Relaxed structures: Ru2IrCo3

In Ru2IrCo3, one Ru atom in 12 (site 1 of 2) was replaced by Ag or In. All runs used one cell of 36 atoms, in which the atoms and the lattice relaxed.

Ru2IrCo3 (Amm2), spin-polarized, relaxed in r2SCAN:
{"group": "Amm2", "cell": {"a": 4.161, "b": 2.662, "c": 13.373}, "sites": [["Co", "2a", 0, 0, 0.2214], ["Co", "2b", 0.5, 0, 0.1087], ["Co", "2b", 0.5, 0, 0.4484], ["Ir", "2a", 0, 0, 0.8892], ["Ru", "2a", 0, 0, 0.5599], ["Ru", "2b", 0.5, 0, 0.7724]]}

Ru2IrCo3 (Amm2), spin-polarized, relaxed in PBEsol:
{"group": "Amm2", "cell": {"a": 4.067, "b": 2.625, "c": 13.326}, "sites": [["Co", "2a", 0, 0, 0.113], ["Co", "2a", 0, 0, 0.4463], ["Co", "2b", 0.5, 0, 0.2191], ["Ir", "2b", 0.5, 0, 0.8904], ["Ru", "2a", 0, 0, 0.7719], ["Ru", "2b", 0.5, 0, 0.5594]]}

Ag substituting for Ru (site 1 of 2) in Ru2IrCo3 (Amm2), 1 in 12, spin-polarized, relaxed in r2SCAN:
{"group": "Imm2", "cell": {"a": 7.997, "b": 8.348, "c": 13.421}, "sites": [["Ag", "2a", 0, 0, 0.5637], ["Co", "2a", 0, 0, 0.2218], ["Co", "2b", 0, 0.5, 0.2218], ["Co", "4c", 0.1702, 0.5, 0.7214], ["Co", "4c", 0.174, 0, 0.7226], ["Co", "4d", 0, 0.2479, 0.1088], ["Co", "4d", 0, 0.2525, 0.4474], ["Co", "8e", 0.1653, 0.2511, 0.9473], ["Co", "8e", 0.1708, 0.2546, 0.6097], ["Ir", "2a", 0, 0, 0.8879], ["Ir", "2b", 0, 0.5, 0.8875], ["Ir", "4c", 0.1665, 0.5, 0.3897], ["Ir", "4c", 0.1676, 0, 0.3873], ["Ru", "2b", 0, 0.5, 0.5609], ["Ru", "4c", 0.1607, 0.5, 0.0593], ["Ru", "4c", 0.1662, 0, 0.059], ["Ru", "4d", 0, 0.2496, 0.773], ["Ru", "8e", 0.1649, 0.2505, 0.2728]]}

Ag substituting for Ru (site 1 of 2) in Ru2IrCo3 (Amm2), 1 in 12, spin-polarized, relaxed in PBEsol:
{"group": "Imm2", "cell": {"a": 7.899, "b": 8.181, "c": 13.332}, "sites": [["Ag", "2a", 0, 0, 0.5647], ["Co", "2a", 0, 0, 0.2192], ["Co", "2b", 0, 0.5, 0.2202], ["Co", "4c", 0.1701, 0.5, 0.7204], ["Co", "4c", 0.1758, 0, 0.722], ["Co", "4d", 0, 0.2486, 0.1134], ["Co", "4d", 0, 0.2546, 0.4464], ["Co", "8e", 0.1669, 0.2503, 0.9459], ["Co", "8e", 0.1753, 0.256, 0.612], ["Ir", "2a", 0, 0, 0.8885], ["Ir", "2b", 0, 0.5, 0.8884], ["Ir", "4c", 0.1672, 0, 0.3889], ["Ir", "4c", 0.1673, 0.5, 0.3901], ["Ru", "2b", 0, 0.5, 0.5613], ["Ru", "4c", 0.1596, 0.5, 0.0587], ["Ru", "4c", 0.1649, 0, 0.0583], ["Ru", "4d", 0, 0.249, 0.7696], ["Ru", "8e", 0.1659, 0.2495, 0.2726]]}

In substituting for Ru (site 1 of 2) in Ru2IrCo3 (Amm2), 1 in 12, spin-polarized, relaxed in r2SCAN:
{"group": "Imm2", "cell": {"a": 8.01, "b": 8.366, "c": 13.432}, "sites": [["Co", "2a", 0, 0, 0.2217], ["Co", "2b", 0, 0.5, 0.2224], ["Co", "4c", 0.1711, 0.5, 0.7217], ["Co", "4c", 0.1755, 0, 0.7246], ["Co", "4d", 0, 0.2486, 0.1088], ["Co", "4d", 0, 0.2556, 0.4467], ["Co", "8e", 0.1646, 0.2509, 0.9469], ["Co", "8e", 0.1731, 0.2589, 0.6101], ["In", "2a", 0, 0, 0.5648], ["Ir", "2a", 0, 0, 0.8877], ["Ir", "2b", 0, 0.5, 0.8874], ["Ir", "4c", 0.1669, 0.5, 0.3895], ["Ir", "4c", 0.1687, 0, 0.3869], ["Ru", "2b", 0, 0.5, 0.56], ["Ru", "4c", 0.1596, 0.5, 0.0594], ["Ru", "4c", 0.1647, 0, 0.0588], ["Ru", "4d", 0, 0.25, 0.7721], ["Ru", "8e", 0.1647, 0.2505, 0.2727]]}

In substituting for Ru (site 1 of 2) in Ru2IrCo3 (Amm2), 1 in 12, spin-polarized, relaxed in PBEsol:
{"group": "Imm2", "cell": {"a": 7.907, "b": 8.19, "c": 13.362}, "sites": [["Co", "2a", 0, 0, 0.2192], ["Co", "2b", 0, 0.5, 0.2202], ["Co", "4c", 0.1688, 0.5, 0.7198], ["Co", "4c", 0.1762, 0, 0.7235], ["Co", "4d", 0, 0.2484, 0.1137], ["Co", "4d", 0, 0.2557, 0.4445], ["Co", "8e", 0.1666, 0.2502, 0.9459], ["Co", "8e", 0.1754, 0.2573, 0.6126], ["In", "2a", 0, 0, 0.5651], ["Ir", "2a", 0, 0, 0.8885], ["Ir", "2b", 0, 0.5, 0.8889], ["Ir", "4c", 0.1677, 0.5, 0.3903], ["Ir", "4c", 0.1688, 0, 0.3879], ["Ru", "2b", 0, 0.5, 0.5605], ["Ru", "4c", 0.1583, 0.5, 0.0587], ["Ru", "4c", 0.1645, 0, 0.0581], ["Ru", "4d", 0, 0.2498, 0.77], ["Ru", "8e", 0.1657, 0.2495, 0.2726]]}
